Monoclinic Sc3Ru2Zn4 from first principles

Sc3Ru2Zn4 was built from La3Ru2Zn4 (C2/m) by replacing La by Sc.

The DFT code relaxed the cell in r2SCAN, with the DFT code's soft PAW datasets, plane waves to 500 eV, Gaussian smearing of 0.1 eV. A copy was also relaxed with the hybrid HSE06, PBEsol and the machine-learned potential PET-OMat-S.

Computing times, on virtual CPUs of a shared AMD EPYC server
Method | k-points | One run
r2SCAN | 9×9×4 | 81 s on 1 CPU
PBEsol | 9×9×4 | 53 s on 1 CPU
r2SCAN+SOC | 9×9×4 | 2.1 min on 2 CPUs
HSE06 | 9×9×4 | 61 s on 8 CPUs
PET-OMat-S | n/a | under 1 s on 1 CPU
One run is the wall time to compute the 9-atom cell from scratch, at fixed geometry with those k-points, plus any analysis of its bands, orbitals and charges, which differs between methods.

The cell's proportions changed by 27% as it relaxed. HSE06 tends to make a metal's bands too wide and its moments too large, so a GGA is often nearer to measurement. The density of states is a broadened average over interpolated bands, and can be 20% or more from the value at the Fermi level itself.

The crystal is monoclinic (C2/m). Its primitive cell in extended XYZ format, in Å:
9
Lattice="4.8277 -2.0451 -0.5196 4.8277 2.0451 -0.5196 -3.4215 0 7.9189" pbc="T T T"
Zn -1.162 0 2.849
Zn 7.396 0 4.031
Zn -0.599 0 6.967
Zn 6.833 0 -0.087
Ru 1.678 0 5.689
Ru 4.555 0 1.191
Sc 0 0 0
Sc 1.634 0 2.678
Sc 4.6 0 4.202

Formation energy (eV/atom): r2SCAN gives −0.381, HSE06 gives −0.392, PBEsol gives −0.331, PET-OMat-S gives −0.334
Volume per atom (Å³): r2SCAN gives 16.57, HSE06 gives 16.84, PBEsol gives 16.26, PET-OMat-S gives 17.18
Bulk modulus (GPa): r2SCAN gives 108, PBEsol gives 107, PET-OMat-S gives 94
Density of states at E_F (states/eV per atom): r2SCAN gives 0.44, HSE06 gives 0.31, PBEsol gives 0.50
Shear modulus (GPa): r2SCAN gives 36, PBEsol gives 32, PET-OMat-S gives 32
Debye temperature from elasticity (K): r2SCAN gives 306, PBEsol gives 288, PET-OMat-S gives 290
Highest phonon at Γ (cm⁻¹): PBEsol gives 278, PET-OMat-S gives 263

It has no band gap in r2SCAN, and the states at the Fermi level are mainly Sc d and Ru d. It has none in HSE06 either.

At 0 K, PBEsol finds no imaginary vibration at the zone centre.